Relaxed structures: Cu2InAlO4

One point defect at a time was put into Cu2InAlO4: O vacancy (next to 1 Cu); Al-on-In antisite; Li interstitial. The perfect cell has 32 atoms. Its lattice was held, and the atoms relaxed.

A neutral O vacancy (next to 1 Cu) in Cu2InAlO4 (R-3m), 32-atom cell, relaxed in PBEsol (VASP):
{"group": "R3m", "cell": {"a": 6.138, "c": 34.611}, "sites": [["Al", "3a", 0, 0, 0.0003], ["Al", "9b", 0.1671, 0.3342, 0.3336], ["Cu", "3a", 0, 0, 0.2513], ["Cu", "3a", 0, 0, 0.7528], ["Cu", "9b", 0.1708, 0.3417, 0.5877], ["Cu", "9b", 0.1744, 0.3488, 0.0793], ["In", "3a", 0, 0, 0.5037], ["In", "9b", 0.0127, 0.5063, 0.4967], ["O", "3a", 0, 0, 0.197], ["O", "3a", 0, 0, 0.306], ["O", "3a", 0, 0, 0.6955], ["O", "9b", 0.0016, 0.5008, 0.3079], ["O", "9b", 0.1677, 0.3354, 0.0262], ["O", "9b", 0.1702, 0.3404, 0.5348], ["O", "9b", 0.1722, 0.3444, 0.1319]]}

A neutral Al-on-In antisite in Cu2InAlO4 (R-3m), 32-atom cell, relaxed in PBEsol (VASP):
{"group": "R-3m", "cell": {"a": 6.138, "c": 34.611}, "sites": [["Al", "3a", 0, 0, 0], ["Al", "3b", 0, 0, 0.5], ["Al", "9e", 0, 0.5, 0], ["Cu", "6c", 0, 0, 0.2539], ["Cu", "18h", 0.0231, 0.5116, 0.2524], ["In", "9d", 0, 0.5, 0.5], ["O", "6c", 0, 0, 0.2008], ["O", "6c", 0, 0, 0.3073], ["O", "18h", 0.0004, 0.5002, 0.6936], ["O", "18h", 0.0322, 0.5161, 0.1983]]}

A neutral Li interstitial in Cu2InAlO4 (R-3m), 32-atom cell, relaxed in PBEsol (VASP):
{"group": "R3m", "cell": {"a": 6.138, "c": 34.611}, "sites": [["Al", "3a", 0, 0, 0.0037], ["Al", "9b", 0.001, 0.5005, 0.0038], ["Cu", "3a", 0, 0, 0.2569], ["Cu", "3a", 0, 0, 0.7486], ["Cu", "9b", 0.0543, 0.5271, 0.259], ["Cu", "9b", 0.1749, 0.3498, 0.0821], ["In", "3a", 0, 0, 0.5056], ["In", "9b", 0.1688, 0.3376, 0.8339], ["Li", "3a", 0, 0, 0.8942], ["O", "3a", 0, 0, 0.2037], ["O", "3a", 0, 0, 0.3103], ["O", "3a", 0, 0, 0.6959], ["O", "3a", 0, 0, 0.8012], ["O", "9b", 0.0017, 0.5008, 0.3114], ["O", "9b", 0.1671, 0.3342, 0.029], ["O", "9b", 0.1705, 0.341, 0.5392], ["O", "9b", 0.172, 0.3441, 0.1348]]}
